Relaxed structures: NbW4S8Se2

Sheets with different numbers of layers were taken from layered NbW4S8Se2, stacked as in the bulk. Each sheet stands free in vacuum, and its atoms and in-plane lattice relaxed.

A sheet of NbW4S8Se2 (Cm), 1 layer, relaxed in r2SCAN+rVV10:
15
Lattice="3.2358 0 0 -1.6179 14.0158 0 0 0 16.5116" pbc="T T F"
Se 1.618 0.879 6.525
S 0 3.718 6.685
S 1.618 6.631 6.691
S 0 9.372 6.735
S 1.618 12.095 6.765
W 1.618 2.782 8.208
Nb 0 5.654 8.241
W 1.618 13.984 8.243
W 1.618 8.446 8.271
W 0 11.189 8.301
S 1.618 0.93 9.738
S 0 3.687 9.753
S 1.618 6.597 9.812
S 0 9.339 9.826
Se 1.618 12.152 9.997

A sheet of NbW4S8Se2 (Cm), 1 layer, relaxed in rVV10:
15
Lattice="3.2785 0 0 -1.6393 14.1977 0 0 0 16.5116" pbc="T T F"
Se 1.639 0.893 6.49
S 0 3.771 6.661
S 1.639 6.713 6.671
S 0 9.491 6.713
S 1.639 12.251 6.745
W 1.639 2.824 8.206
Nb 0 5.726 8.24
W 1.639 14.167 8.243
W 1.639 8.552 8.272
W 0 11.332 8.303
S 1.639 0.946 9.758
S 0 3.739 9.774
S 1.639 6.678 9.832
S 0 9.457 9.85
Se 1.639 12.31 10.033

A sheet of NbW4S8Se2 (Cm), 2 layers, relaxed in r2SCAN+rVV10:
30
Lattice="3.2376 0 0 -1.6188 14.0183 0 0 0 22.7283" pbc="T T F"
Se 1.619 0.889 6.527
S 0 3.724 6.693
S 1.619 6.628 6.699
S 0 9.365 6.738
S 1.619 12.098 6.76
W 1.619 2.787 8.219
W 1.619 13.988 8.242
Nb 0 5.656 8.254
W 1.619 8.446 8.28
W 0 11.189 8.295
S 1.619 0.927 9.736
S 0 3.695 9.759
S 1.619 6.599 9.826
S 0 9.344 9.827
Se 1.619 12.15 9.983
Se 1.619 2.773 12.75
S 0 5.606 12.897
S 1.619 8.512 12.899
S 0 11.252 12.954
S 1.619 13.996 12.983
W 1.619 4.676 14.422
Nb 0 7.539 14.448
W 0 1.862 14.463
W 1.619 10.328 14.481
W 0 13.078 14.507
S 1.619 2.825 15.958
S 0 5.58 15.969
S 1.619 8.481 16.025
S 0 11.225 16.034
Se 0 0.019 16.207

A sheet of NbW4S8Se2 (Cm), 2 layers, relaxed in rVV10:
30
Lattice="3.2806 0 0 -1.6403 14.2015 0 0 0 22.7283" pbc="T T F"
Se 1.64 0.898 6.484
S 0 3.774 6.663
S 1.64 6.707 6.673
S 0 9.479 6.71
S 1.64 12.25 6.733
W 1.64 2.824 8.209
Nb 0 5.726 8.248
W 1.64 14.167 8.234
W 1.64 8.548 8.276
W 0 11.328 8.289
S 1.64 0.937 9.747
S 0 3.742 9.772
S 1.64 6.676 9.842
S 0 9.459 9.845
Se 1.64 12.306 10.011
Se 1.64 2.815 12.721
S 0 5.689 12.878
S 1.64 8.624 12.884
S 0 11.4 12.941
S 1.64 14.182 12.971
W 1.64 4.747 14.425
W 0 1.893 14.47
Nb 0 7.642 14.452
W 1.64 10.463 14.489
W 0 13.251 14.516
S 1.64 2.872 15.985
S 0 5.662 15.996
S 1.64 8.591 16.053
S 0 11.372 16.066
Se 0 0.024 16.25
